Computed properties of Fe4PdPt4 (I4/mmm)

Fe4PdPt4 was derived from Fe4Pd5 (I4/mmm) by replacing 80% of the Pd by Pt in an ordered pattern.

Method
r2SCAN: meta-GGA DFT, gave the structure
HSE06: hybrid DFT, at the r2SCAN geometry
PBEsol: plane-wave DFT, relaxed for itself

Computing times, on virtual CPUs of a shared AMD EPYC server
Method | k-points | One run
r2SCAN | 10×10×10 | 1.9 min on 2 CPUs
PBEsol | 10×10×10 | 72 s on 2 CPUs
HSE06 | 10×10×10 | 1.8 min on 16 CPUs
HISS | 10×10×10 | 2.3 min on 16 CPUs
PBEsol+DMFT (w2dynamics) | 10×10×10 | not given
One run is the wall time to compute the 9-atom cell from scratch, at fixed geometry with those k-points, plus any analysis of its bands, orbitals and charges, which differs between methods. DMFT's k-points and times are for primitive cells, which can have fewer atoms, and one run covers its bands and all the iterations of its loop.

r2SCAN tends to overstate a metal's moments. HSE06 tends to make a metal's bands too wide and its moments too large, so a GGA is often nearer to measurement. The density of states is a broadened average over interpolated bands, and can be 20% or more from the value at the Fermi level itself. Bulk Fe4PdPt4 was computed with parallel spins. At its relaxed geometry under PBEsol, the lower of two antiparallel starts ends within 15 meV per magnetic atom, so the true order is left open. A review of the runs doubts the formation energy from r2SCAN, as the cell's symmetry or starting geometry may have kept it from a lower structure.

Structure
The crystal is tetragonal (I4/mmm). Its primitive cell in POSCAR format:
Fe4PdPt4
1.0
-4.0042 4.0042 1.9874
4.0042 -4.0042 1.9874
4.0042 4.0042 -1.9874
Fe Pd Pt
4 1 4
Direct
0 0.3348 0.3348
0 0.6652 0.6652
0.3348 0 0.3348
0.6652 0 0.6652
0 0 0
0.3297 0.3297 0.6593
0.6703 0.6703 0.3407
0.3297 0.6703 0
0.6703 0.3297 0

Stability
At 0 K, the machine-learned potential MACE-MPA-0 finds no imaginary vibration in a supercell of 72 atoms. Its r2SCAN energy of mixing from Fe4Pd5 and Fe4Pt5 in the I4/mmm structure is −3 meV/atom.

Properties
Method | Formation energy (eV/atom) | Spin moment per atom (μB) | Volume per atom (Å³) | Density of states within 0.4 eV of E_F (states/eV per atom)
r2SCAN | −0.223 | 1.66 | 14.16 | 0.78
HSE06 | n/a | 1.77 | n/a | 0.31
PBEsol | −0.112 | 1.43 | 13.59 | 1.01

It has no band gap in r2SCAN, and the states at the Fermi level are mainly Fe d and Pt d. It has none in HSE06 or HISS either. Dynamical mean-field theory (PBEsol+DMFT in w2dynamics; U = 6.6 eV and J = 0.82 eV on Fe d; U = 5.1 eV and J = 0.7 eV on Pd d) describes the paramagnet at 600 K. Such results depend on U and J. The paramagnet is a bad metal, in which d electrons of Fe scatter too strongly to form quasiparticles, so it has no mass enhancement. It has unscreened d moments of up to 2.7 μB.